Relaxed structures: MgCdTe2

In MgCdTe2, one Te atom in 18 (site 4 of 6) was replaced by S, As or Sb. All runs used one cell of 36 atoms, in which the atoms and the lattice relaxed.

MgCdTe2 (P3m1), relaxed in r2SCAN (VASP):
{"group": "P3m1", "cell": {"a": 4.604, "c": 22.562}, "sites": [["Cd", "1a", 0, 0, 0.4983], ["Cd", "1a", 0, 0, 0.8317], ["Cd", "1b", "1/3", "2/3", 0.0011], ["Mg", "1a", 0, 0, 0.169], ["Mg", "1b", "1/3", "2/3", 0.333], ["Mg", "1b", "1/3", "2/3", 0.6665], ["Te", "1a", 0, 0, 0.0447], ["Te", "1a", 0, 0, 0.3723], ["Te", "1a", 0, 0, 0.7056], ["Te", "1b", "1/3", "2/3", 0.2087], ["Te", "1b", "1/3", "2/3", 0.5422], ["Te", "1b", "1/3", "2/3", 0.8751]]}

S substituting for Te (site 4 of 6) in MgCdTe2 (P3m1), 1 in 18, relaxed in r2SCAN (VASP):
{"group": "P31m", "cell": {"a": 7.926, "c": 22.406}, "sites": [["Cd", "1a", 0, 0, 0.0024], ["Cd", "2b", "1/3", "2/3", 0.9987], ["Cd", "3c", 0, 0.3098, 0.5034], ["Cd", "3c", 0, 0.3296, 0.8287], ["Mg", "1a", 0, 0, 0.3322], ["Mg", "1a", 0, 0, 0.6529], ["Mg", "2b", "1/3", "2/3", 0.3377], ["Mg", "2b", "1/3", "2/3", 0.6659], ["Mg", "3c", 0, 0.336, 0.1699], ["S", "1a", 0, 0, 0.5425], ["Te", "1a", 0, 0, 0.208], ["Te", "1a", 0, 0, 0.8756], ["Te", "2b", "1/3", "2/3", 0.2122], ["Te", "2b", "1/3", "2/3", 0.5414], ["Te", "2b", "1/3", "2/3", 0.8722], ["Te", "3c", 0, 0.3267, 0.7019], ["Te", "3c", 0, 0.3286, 0.3764], ["Te", "3c", 0, 0.3356, 0.0449]]}

S substituting for Te (site 4 of 6) in MgCdTe2 (P3m1), 1 in 18, relaxed in PBEsol (VASP):
{"group": "P31m", "cell": {"a": 7.874, "c": 22.248}, "sites": [["Cd", "1a", 0, 0, 0.0021], ["Cd", "2b", "1/3", "2/3", 0.9981], ["Cd", "3c", 0, 0.3101, 0.5039], ["Cd", "3c", 0, 0.3294, 0.8291], ["Mg", "1a", 0, 0, 0.332], ["Mg", "1a", 0, 0, 0.6525], ["Mg", "2b", "1/3", "2/3", 0.3383], ["Mg", "2b", "1/3", "2/3", 0.6664], ["Mg", "3c", 0, 0.3367, 0.1692], ["S", "1a", 0, 0, 0.5416], ["Te", "1a", 0, 0, 0.2073], ["Te", "1a", 0, 0, 0.8756], ["Te", "2b", "1/3", "2/3", 0.2124], ["Te", "2b", "1/3", "2/3", 0.5413], ["Te", "2b", "1/3", "2/3", 0.8718], ["Te", "3c", 0, 0.3258, 0.7027], ["Te", "3c", 0, 0.3282, 0.3772], ["Te", "3c", 0, 0.3359, 0.0436]]}

As substituting for Te (site 4 of 6) in MgCdTe2 (P3m1), 1 in 18, relaxed in r2SCAN (VASP):
{"group": "P31m", "cell": {"a": 7.916, "c": 22.596}, "sites": [["As", "1a", 0, 0, 0.5457], ["Cd", "1a", 0, 0, 0.0006], ["Cd", "2b", "1/3", "2/3", 0.0002], ["Cd", "3c", 0, 0.3049, 0.5009], ["Cd", "3c", 0, 0.3331, 0.8291], ["Mg", "1a", 0, 0, 0.3332], ["Mg", "1a", 0, 0, 0.66], ["Mg", "2b", "1/3", "2/3", 0.3352], ["Mg", "2b", "1/3", "2/3", 0.6637], ["Mg", "3c", 0, 0.3342, 0.1701], ["Te", "1a", 0, 0, 0.2089], ["Te", "1a", 0, 0, 0.8752], ["Te", "2b", "1/3", "2/3", 0.2104], ["Te", "2b", "1/3", "2/3", 0.5398], ["Te", "2b", "1/3", "2/3", 0.8749], ["Te", "3c", 0, 0.332, 0.3743], ["Te", "3c", 0, 0.3325, 0.7044], ["Te", "3c", 0, 0.3337, 0.0454]]}

As substituting for Te (site 4 of 6) in MgCdTe2 (P3m1), 1 in 18, relaxed in PBEsol (VASP):
{"group": "P31m", "cell": {"a": 7.881, "c": 22.353}, "sites": [["As", "1a", 0, 0, 0.5442], ["Cd", "1a", 0, 0, 0.0004], ["Cd", "2b", "1/3", "2/3", 0.9999], ["Cd", "3c", 0, 0.3068, 0.5022], ["Cd", "3c", 0, 0.333, 0.8297], ["Mg", "1a", 0, 0, 0.3339], ["Mg", "1a", 0, 0, 0.6597], ["Mg", "2b", "1/3", "2/3", 0.3362], ["Mg", "2b", "1/3", "2/3", 0.6637], ["Mg", "3c", 0, 0.3344, 0.1697], ["Te", "1a", 0, 0, 0.2086], ["Te", "1a", 0, 0, 0.8748], ["Te", "2b", "1/3", "2/3", 0.2104], ["Te", "2b", "1/3", "2/3", 0.5388], ["Te", "2b", "1/3", "2/3", 0.8743], ["Te", "3c", 0, 0.3319, 0.3752], ["Te", "3c", 0, 0.3321, 0.7048], ["Te", "3c", 0, 0.3338, 0.044]]}

Sb substituting for Te (site 4 of 6) in MgCdTe2 (P3m1), 1 in 18, spin-polarized, relaxed in r2SCAN (VASP):
{"group": "P31m", "cell": {"a": 7.948, "c": 22.694}, "sites": [["Cd", "1a", 0, 0, 0], ["Cd", "2b", "1/3", "2/3", 0.0015], ["Cd", "3c", 0, 0.3208, 0.4969], ["Cd", "3c", 0, 0.3352, 0.8321], ["Mg", "1a", 0, 0, 0.3322], ["Mg", "1a", 0, 0, 0.6702], ["Mg", "2b", "1/3", "2/3", 0.3317], ["Mg", "2b", "1/3", "2/3", 0.6657], ["Mg", "3c", 0, 0.3329, 0.1684], ["Sb", "1a", 0, 0, 0.5471], ["Te", "1a", 0, 0, 0.2086], ["Te", "1a", 0, 0, 0.8749], ["Te", "2b", "1/3", "2/3", 0.2082], ["Te", "2b", "1/3", "2/3", 0.5409], ["Te", "2b", "1/3", "2/3", 0.8765], ["Te", "3c", 0, 0.3325, 0.045], ["Te", "3c", 0, 0.3341, 0.3715], ["Te", "3c", 0, 0.3365, 0.707]]}

Sb substituting for Te (site 4 of 6) in MgCdTe2 (P3m1), 1 in 18, spin-polarized, relaxed in PBEsol (VASP):
{"group": "P31m", "cell": {"a": 7.892, "c": 22.556}, "sites": [["Cd", "1a", 0, 0, 0.9993], ["Cd", "2b", "1/3", "2/3", 0.0009], ["Cd", "3c", 0, 0.3211, 0.4975], ["Cd", "3c", 0, 0.3353, 0.8322], ["Mg", "1a", 0, 0, 0.3328], ["Mg", "1a", 0, 0, 0.6702], ["Mg", "2b", "1/3", "2/3", 0.332], ["Mg", "2b", "1/3", "2/3", 0.6654], ["Mg", "3c", 0, 0.3328, 0.1679], ["Sb", "1a", 0, 0, 0.5471], ["Te", "1a", 0, 0, 0.2088], ["Te", "1a", 0, 0, 0.8747], ["Te", "2b", "1/3", "2/3", 0.2081], ["Te", "2b", "1/3", "2/3", 0.5404], ["Te", "2b", "1/3", "2/3", 0.8764], ["Te", "3c", 0, 0.3324, 0.0438], ["Te", "3c", 0, 0.3343, 0.3726], ["Te", "3c", 0, 0.3368, 0.7078]]}
